Relaxed structures: RuCoAl

Biaxial strain was applied to RuCoAl in the (001) plane. Positive strain is tensile. Indices refer to the conventional cell of the ordered crystal (Cmcm). On the tetragonal axes of the simpler crystal in which Al and Co aren't told apart, (001) is of the type {110}. The atoms and the rest of the lattice relaxed, so that the only stress is the imposed one.

RuCoAl (Cmcm), +1% biaxial strain in the (001) plane, spin-polarized, relaxed in PBEsol (VASP):
{"group": "Cmcm", "cell": {"a": 4.219, "b": 8.554, "c": 4.214}, "sites": [["Al", "4c", 0, 0.4074, 0.75], ["Co", "4c", 0, 0.067, 0.75], ["Ru", "4c", 0, 0.2576, 0.25]]}

RuCoAl (Cmcm), +2% biaxial strain in the (001) plane, spin-polarized, relaxed in PBEsol (VASP):
{"group": "Cmcm", "cell": {"a": 4.261, "b": 8.639, "c": 4.187}, "sites": [["Al", "4c", 0, 0.4069, 0.75], ["Co", "4c", 0, 0.0671, 0.75], ["Ru", "4c", 0, 0.257, 0.25]]}

RuCoAl (Cmcm), +3% biaxial strain in the (001) plane, spin-polarized, relaxed in PBEsol (VASP):
{"group": "Cmcm", "cell": {"a": 4.303, "b": 8.724, "c": 4.16}, "sites": [["Al", "4c", 0, 0.4064, 0.75], ["Co", "4c", 0, 0.0674, 0.75], ["Ru", "4c", 0, 0.2565, 0.25]]}

RuCoAl (Cmcm), +3% biaxial strain in the (001) plane, other dimensions held, spin-polarized, relaxed in PBEsol (VASP):
{"group": "Cmcm", "cell": {"a": 4.303, "b": 8.724, "c": 4.241}, "sites": [["Al", "4c", 0, 0.4054, 0.75], ["Co", "4c", 0, 0.0672, 0.75], ["Ru", "4c", 0, 0.2575, 0.25]]}
